Crystal record: V3Fe2Si3 (Cmcm)

The starting structure is that of Zr3Fe2Si3 (Cmcm), with Zr replaced by V.

VASP relaxed the atoms and the lattice in PBE, with PBE PAW potentials (Si, V_pv, Fe_pv), a 520 eV cutoff, Gaussian smearing of 0.1 eV and 8×8×2 k-points along the computed cell's own vectors. The spins are collinear and spin–orbit coupling is left out, so no moment has an orbital part. An atom's moment is the part within a sphere round it, so the atoms' moments needn't add up to the cell's.

Computing times, on virtual CPUs of a shared server
Method | k-points | Work | Runs | Total CPU time
PBE (VASP) | 8×8×2 | 1 cell of 16 atoms, relaxed | 6 | 4.2 h
A total includes any relaxation, mostly from another method's geometry, and further runs for band edges, spin states, other properties or references, whose cells and meshes can differ.

The PBE formation energy is against the pure elements, each relaxed by the same method, and has no fitted corrections. In a test on known compounds, such values lay typically 0.05 eV per atom from measured enthalpies, and over 0.18 in one case of ten. It doesn't show whether the crystal is stable against other compounds.

Net spin moment of the 16-atom cell: PBE gives 0.00 μB
Formation energy: PBE gives −0.405 eV/atom
Volume: PBE gives 12.65 Å³ per atom

In PBE the state given has no atom with a moment of 0.1 μB or more, and no gap or one of under 0.1 eV. Its spins started with sizes of 2.5 μB on V and 3 μB on Fe. The crystal was first relaxed from a start with parallel spins, and two other patterns of signs were then tried at that geometry. Both ended with much the same moments as the first. An order that wasn't tried may lie lower. The relaxation kept the symmetry of the atoms and their starting spins. Any distortions of under 0.02 Å were then averaged out.

The crystal is orthorhombic, Cmcm (No. 63), with a = 3.614 Å, b = 9.468 Å, c = 11.831 Å. These and the sites are of the conventional cell, and the computed one has 16 atoms.

Element | Site | Position | Spin moment in PBE (μB)
Si | 8f | 0, 0.3940, 0.0478 | 0.00
Si | 4c | 0, 0.6489, 1/4 | 0.00
V | 8f | 0, 0.0685, 0.1150 | 0.00
V | 4c | 0, 0.3534, 1/4 | 0.00
Fe | 8f | 0, 0.2259, 0.5839 | 0.00